K6Na3MnSb4 (P63/mmc)

The starting structure is that of K6Na3GaSb4 (P63/mmc), with Ga replaced by Mn.

Method
VASP relaxed the atoms and the lattice in PBE, with PBE PAW potentials (Na_pv, K_sv, Mn_pv, Sb), a 520 eV cutoff, Gaussian smearing of 0.1 eV and 3×3×3 k-points along the computed cell's own vectors. The spins are collinear and spin–orbit coupling is left out, so no moment has an orbital part. An atom's moment is the part within a sphere round it, so the atoms' moments needn't add up to the cell's. In a test, such moments on V to Ni lay typically 0.2 to 0.4 μB from measured ordered moments. In a test, a search of spin orders like the one below ended with antiparallel spins for three in four known antiferromagnets, and with parallel ones for seven in eight ferromagnets.

Computing times, on virtual CPUs of a shared Intel Xeon server
Method | k-points | Work | Runs | Total CPU time
PBE (VASP) | 3×3×3 | 1 cell of 28 atoms, relaxed | 5 | 4 h
A total includes any relaxation, mostly from another method's geometry, and further runs for band edges, spin states, other properties or references, whose cells and meshes can differ.

The PBE formation energy is against the pure elements, each relaxed by the same method, and has no fitted corrections. In a test on known compounds, such values lay typically 0.05 eV per atom from measured enthalpies, and over 0.18 in one case of ten. It doesn't show whether the crystal is stable against other compounds.

Results
Net spin moment of the 28-atom cell: PBE gives 0.00 μB
Formation energy: PBE gives −0.368 eV/atom
Volume: PBE gives 34.64 Å³ per atom

In PBE the state given has antiparallel spins that cancel, and no gap or one of under 0.1 eV. Its spins started with sizes of 4 μB on Mn. The crystal was first relaxed from a start with parallel spins, and one other pattern of signs was then tried at that geometry. That lay 11 meV per atom of Mn below the first state, so it was relaxed in its turn and is the one given. The first had parallel spins, with a net moment of 8.00 μB for this cell. An order that wasn't tried may lie lower. The relaxation kept the symmetry of the atoms and their starting spins. Any distortions of under 0.02 Å were then averaged out.

Structure
The crystal is hexagonal (P63/mmc). Its 28-atom cell in JSON:
{"lattice_angstrom": [[10.252, 0.0, 0.0], [-5.126, 8.8785, 0.0], [0.0, 0.0, 10.6553]], "species": ["Na", "Na", "Na", "Na", "Na", "Na", "K", "K", "K", "K", "K", "K", "K", "K", "K", "K", "K", "K", "Mn", "Mn", "Sb", "Sb", "Sb", "Sb", "Sb", "Sb", "Sb", "Sb"], "fractional": [[0.1167, 0.8833, 0.25], [0.7666, 0.8833, 0.25], [0.8833, 0.7666, 0.75], [0.8833, 0.1167, 0.75], [0.1167, 0.2334, 0.25], [0.2334, 0.1167, 0.75], [0.2085, 0.7915, 0.9582], [0.5831, 0.7915, 0.5418], [0.4169, 0.2085, 0.0418], [0.7915, 0.2085, 0.4582], [0.4169, 0.2085, 0.4582], [0.7915, 0.5831, 0.4582], [0.5831, 0.7915, 0.9582], [0.7915, 0.5831, 0.0418], [0.2085, 0.4169, 0.5418], [0.7915, 0.2085, 0.0418], [0.2085, 0.7915, 0.5418], [0.2085, 0.4169, 0.9582], [0.6667, 0.3333, 0.75], [0.3333, 0.6667, 0.25], [0.9611, 0.4806, 0.75], [0.4806, 0.9611, 0.25], [0.4806, 0.5194, 0.25], [0.5194, 0.4806, 0.75], [0.5194, 0.0389, 0.75], [0.0389, 0.5194, 0.25], [0.0, 0.0, 0.5], [0.0, 0.0, 0.0]]}

Spin moments in μB, in the same order of atoms:
PBE: 0.00 0.00 0.00 0.00 0.00 0.00 0.00 0.00 0.00 0.00 0.00 0.00 0.00 0.00 0.00 0.00 0.00 0.00 3.70 −3.70 −0.05 0.05 0.05 −0.05 −0.05 0.05 0.00 0.00